Relaxed structures: BaFe2Al9

The amount of Mn in BaFe2Al9 was varied, by putting it in place of one Fe atom in cells of 36 and 24 atoms. In each cell the atoms and the lattice relaxed.

BaFe2Al9 (P6/mmm), relaxed in HSE12s:
{"group": "P6/mmm", "cell": {"a": 7.878, "c": 3.952}, "sites": [["Al", "3f", 0, 0.5, 0], ["Al", "6m", 0.2173, 0.4345, 0.5], ["Ba", "1a", 0, 0, 0], ["Fe", "2c", "1/3", "2/3", 0]]}

Mn substituting for Fe in BaFe2Al9 (P6/mmm), 16.7% Mn, spin-polarized, relaxed in PBEsol:
{"group": "R32", "cell": {"a": 13.801, "c": 11.656}, "sites": [["Al", "9d", 0, 0.8314, 0], ["Al", "9e", 0, 0.1156, 0.5], ["Al", "9e", 0, 0.5504, 0.5], ["Al", "18f", 0, 0.12, 0.1664], ["Al", "18f", 0.0003, 0.8335, 0.3333], ["Al", "18f", 0.0014, 0.5502, 0.1667], ["Ba", "9d", 0, 0.3331, 0], ["Fe", "6c", 0, 0, 0.3279], ["Fe", "9d", 0, 0.6659, 0], ["Mn", "3a", 0, 0, 0]]}

Mn substituting for Fe in BaFe2Al9 (P6/mmm), 16.7% Mn, spin-polarized, relaxed in HSE12s (doubtful):
{"group": "R32", "cell": {"a": 13.944, "c": 12.137}, "sites": [["Al", "9d", 0, 0.1165, 0], ["Al", "9d", 0, 0.5508, 0], ["Al", "9e", 0, 0.8289, 0.5], ["Al", "18f", 0.0003, 0.1203, 0.6681], ["Al", "18f", 0.0003, 0.8337, 0.1661], ["Al", "18f", 0.0013, 0.5498, 0.6662], ["Ba", "9e", 0, 0.3317, 0.5], ["Fe", "6c", 0, 0, 0.1686], ["Fe", "9e", 0, 0.6641, 0.5], ["Mn", "3b", 0, 0, 0.5]]}

Mn substituting for Fe in BaFe2Al9 (P6/mmm), 25% Mn, spin-polarized, relaxed in PBEsol:
{"group": "P-6m2", "cell": {"a": 7.976, "c": 7.777}, "sites": [["Al", "3j", 0.0027, 0.5013, 0], ["Al", "3k", 0.0008, 0.5004, 0.5], ["Al", "6n", 0.2166, 0.4332, 0.251], ["Al", "6n", 0.4298, 0.2149, 0.2505], ["Ba", "1a", 0, 0, 0], ["Ba", "1b", 0, 0, 0.5], ["Fe", "1c", "1/3", "2/3", 0], ["Fe", "1d", "1/3", "2/3", 0.5], ["Fe", "1f", "2/3", "1/3", 0.5], ["Mn", "1e", "2/3", "1/3", 0]]}
